Relaxed structures: Hf2Zr5C7

One point defect at a time was put into Hf2Zr5C7: C vacancy (site 2 of 4); Zr vacancy (site 1 of 3); Zr vacancy (site 3 of 3). The perfect cell has 42 atoms. Its lattice was held, and the atoms relaxed.

A neutral C vacancy (site 2 of 4) in Hf2Zr5C7 (R-3m), 42-atom cell, relaxed in r2SCAN:
41
Lattice="4.9757 2.8727 0 0 5.7454 0 -1.6586 0.9576 18.9627" pbc="T T T"
C -0.01 1.91 1.395
C 1.658 4.799 1.395
C 3.327 7.655 1.395
Zr -0.078 3.875 2.662
Zr 3.394 3.875 2.663
Zr 1.658 6.614 2.663
C 0 5.746 4.092
C 3.317 5.745 4.092
Zr -0.079 1.869 5.516
Zr 1.659 4.879 5.516
Zr 3.396 7.615 5.517
C -0.008 3.835 6.792
C 3.325 3.835 6.792
C 1.659 6.694 6.792
Hf 1.659 2.873 8.163
Hf 0 5.746 8.203
Hf 3.317 5.745 8.203
C -0.001 1.914 9.471
C 1.659 4.79 9.471
C 3.318 7.66 9.471
Hf 0.002 3.829 10.835
Hf 3.315 3.829 10.835
Hf 1.659 6.706 10.835
C 1.659 2.873 12.134
C 0 5.745 12.138
C 3.317 5.745 12.138
Zr 0 1.915 13.512
Zr 1.659 4.789 13.512
Zr 3.317 7.66 13.512
C 0 3.83 14.876
C 3.317 3.83 14.872
C 1.659 6.703 14.872
Zr 1.657 2.874 16.217
Zr 0 5.743 16.218
Zr 3.319 5.746 16.218
C -0.001 1.914 17.609
C 1.659 4.789 17.609
C 3.317 7.661 17.608
Zr 0 3.83 18.945
Zr 3.317 3.83 18.908
Zr 1.659 6.703 18.908

A neutral C vacancy (site 2 of 4) in Hf2Zr5C7 (R-3m), 42-atom cell, relaxed in PBEsol:
41
Lattice="4.9338 2.8485 0 0 5.697 0 -1.6446 0.9495 18.7963" pbc="T T T"
C -0.012 1.893 1.377
C 1.644 4.761 1.377
C 3.301 7.589 1.377
Zr -0.07 3.839 2.642
Zr 3.359 3.838 2.643
Zr 1.645 6.566 2.643
C 0 5.697 4.053
C 3.289 5.697 4.053
Zr -0.072 1.858 5.46
Zr 1.644 4.83 5.46
Zr 3.361 7.555 5.462
C -0.01 3.804 6.733
C 3.299 3.803 6.733
C 1.645 6.635 6.733
Hf 1.644 2.849 8.087
Hf 0 5.697 8.123
Hf 3.289 5.697 8.123
C -0.001 1.898 9.393
C 1.645 4.749 9.393
C 3.289 7.596 9.393
Hf 0.002 3.797 10.737
Hf 3.287 3.797 10.737
Hf 1.645 6.649 10.737
C 1.645 2.848 12.035
C 0 5.697 12.038
C 3.289 5.697 12.038
Zr 0 1.899 13.395
Zr 1.644 4.747 13.395
Zr 3.289 7.596 13.395
C 0 3.798 14.745
C 3.289 3.798 14.743
C 1.645 6.647 14.743
Zr 1.643 2.849 16.08
Zr 0 5.695 16.081
Zr 3.291 5.698 16.081
C 3.29 7.596 17.45
C -0.001 1.898 17.45
C 1.645 4.749 17.45
Zr 3.289 3.798 18.748
Zr 1.645 6.647 18.748
Zr 0 3.798 18.782

A neutral Zr vacancy (site 1 of 3) in Hf2Zr5C7 (R-3m), 42-atom cell, relaxed in r2SCAN:
41
Lattice="4.9757 2.8727 0 0 5.7454 0 -1.6586 0.9576 18.9627" pbc="T T T"
C 3.317 7.661 1.321
C 0 1.915 1.385
C 1.659 4.788 1.385
Zr 0.016 3.821 2.715
Zr 3.317 3.849 2.715
Zr 1.642 6.693 2.715
C 1.658 2.873 4.087
C 0 5.746 4.085
C 3.317 5.745 4.085
Zr 3.316 7.661 5.441
Zr 0.001 1.915 5.455
Zr 1.659 4.787 5.455
C -0.001 3.831 6.823
C 3.319 3.833 6.823
C 1.657 6.7 6.823
Hf -0.001 5.745 8.145
Hf 3.317 5.746 8.145
Hf 1.659 2.872 8.161
C 0.001 1.915 9.486
C 1.659 4.787 9.486
C 3.316 7.661 9.485
Hf -0.017 3.84 10.827
Hf 3.335 3.841 10.827
Hf 1.658 6.683 10.827
C 0 5.745 12.119
C 3.317 5.746 12.119
C 1.659 2.873 12.176
Zr 0.023 1.928 13.553
Zr 1.659 4.762 13.553
Zr 3.295 7.673 13.553
C -0.112 3.895 14.81
C 3.429 3.895 14.809
C 1.658 6.574 14.809
Zr 0 5.745 16.237
Zr 3.317 5.745 16.237
C -0.112 1.85 17.66
C 1.659 4.917 17.66
C 3.429 7.596 17.66
Zr 0.021 3.818 18.922
Zr 3.296 3.818 18.922
Zr 1.658 6.728 18.922

A neutral Zr vacancy (site 1 of 3) in Hf2Zr5C7 (R-3m), 42-atom cell, relaxed in PBEsol:
41
Lattice="4.9338 2.8485 0 0 5.697 0 -1.6446 0.9495 18.7963" pbc="T T T"
C 3.289 7.596 1.309
C 0 1.899 1.362
C 1.645 4.747 1.362
Zr 0.013 3.79 2.694
Zr 3.289 3.814 2.694
Zr 1.631 6.638 2.694
C 1.644 2.849 4.046
C 0.001 5.698 4.045
C 3.289 5.696 4.045
Zr 0 1.899 5.405
Zr 1.645 4.747 5.405
Zr 3.289 7.596 5.394
C 0 3.798 6.759
C 3.29 3.8 6.759
C 1.644 6.645 6.759
Hf 1.645 2.848 8.084
Hf 0 5.697 8.072
Hf 3.289 5.698 8.072
C 0 1.899 9.405
C 1.645 4.747 9.405
C 3.289 7.596 9.404
Hf -0.014 3.806 10.729
Hf 3.304 3.807 10.729
Hf 1.644 6.629 10.729
C 0 5.697 12.027
C 3.289 5.697 12.027
C 1.645 2.848 12.075
Zr 0.02 1.91 13.428
Zr 1.645 4.725 13.428
Zr 3.27 7.607 13.428
C -0.098 3.855 14.693
C 3.387 3.855 14.692
C 1.644 6.533 14.692
Zr 0 5.697 16.095
Zr 3.289 5.697 16.095
C -0.098 1.842 17.497
C 1.645 4.861 17.497
C 3.388 7.539 17.496
Zr 0.018 3.787 18.764
Zr 3.27 3.787 18.763
Zr 1.644 6.668 18.763

A neutral Zr vacancy (site 3 of 3) in Hf2Zr5C7 (R-3m), 42-atom cell, relaxed in r2SCAN:
41
Lattice="4.9757 2.8727 0 0 5.7454 0 -1.6586 0.9576 18.9627" pbc="T T T"
Zr 1.658 2.854 0.011
Zr 4.96 2.882 0.012
Zr 3.333 5.755 0.011
C 0 1.915 1.342
C 3.317 7.661 1.342
C 1.659 4.788 1.405
Zr 0.022 3.842 2.768
Zr 3.296 3.842 2.768
Zr 1.659 6.678 2.768
C 1.658 2.743 4.03
C -0.112 5.81 4.031
C 3.429 5.811 4.03
Zr 0 1.915 5.454
Zr 3.317 7.661 5.454
C -0.102 3.771 6.886
C 3.419 3.771 6.885
C 1.659 6.821 6.886
Hf 1.658 2.905 8.105
Hf 0.027 5.73 8.106
Hf 3.289 5.73 8.105
C 1.658 4.788 9.44
C 0 1.915 9.504
C 3.317 7.661 9.504
Hf -0.019 3.819 10.803
Hf 3.336 3.82 10.803
Hf 1.659 6.725 10.803
C 1.659 2.874 12.134
C 0.001 5.745 12.135
C 3.316 5.745 12.134
Zr 0 1.915 13.514
Zr 1.658 4.788 13.496
Zr 3.318 7.661 13.514
C -0.002 3.827 14.871
C 3.318 3.83 14.871
C 1.66 6.706 14.871
Zr 1.659 2.873 16.234
Zr 0.001 5.745 16.247
Zr 3.317 5.745 16.234
C 0 1.916 17.604
C 1.659 4.788 17.603
C 3.317 7.66 17.604

A neutral Zr vacancy (site 3 of 3) in Hf2Zr5C7 (R-3m), 42-atom cell, relaxed in PBEsol:
41
Lattice="4.9338 2.8485 0 0 5.697 0 -1.6446 0.9495 18.7963" pbc="T T T"
Zr 1.644 2.833 0.007
Zr 4.921 2.856 0.008
Zr 3.303 5.705 0.007
C 0 1.899 1.339
C 3.289 7.596 1.339
C 1.645 4.748 1.392
Zr 0.019 3.809 2.735
Zr 3.271 3.809 2.734
Zr 1.645 6.625 2.735
C 1.644 2.735 4.002
C -0.098 5.754 4.003
C 3.387 5.754 4.002
Zr 0 1.899 5.403
Zr 3.289 7.596 5.403
C -0.09 3.746 6.81
C 3.379 3.746 6.81
C 1.645 6.75 6.81
Hf 1.644 2.876 8.04
Hf 0.024 5.683 8.04
Hf 3.265 5.683 8.04
C 0 1.899 9.41
C 1.645 4.748 9.358
C 3.289 7.596 9.41
Hf -0.016 3.788 10.714
Hf 3.305 3.789 10.714
Hf 1.645 6.665 10.714
C 1.645 2.849 12.03
C 0.001 5.697 12.03
C 3.289 5.697 12.03
Zr 0 1.899 13.398
Zr 1.644 4.748 13.384
Zr 3.29 7.596 13.398
C -0.001 3.796 14.743
C 3.29 3.798 14.743
C 1.645 6.649 14.743
Zr 1.645 2.849 16.093
Zr 0.001 5.697 16.103
Zr 3.289 5.697 16.093
C 0 1.9 17.453
C 1.645 4.747 17.452
C 3.288 7.596 17.453
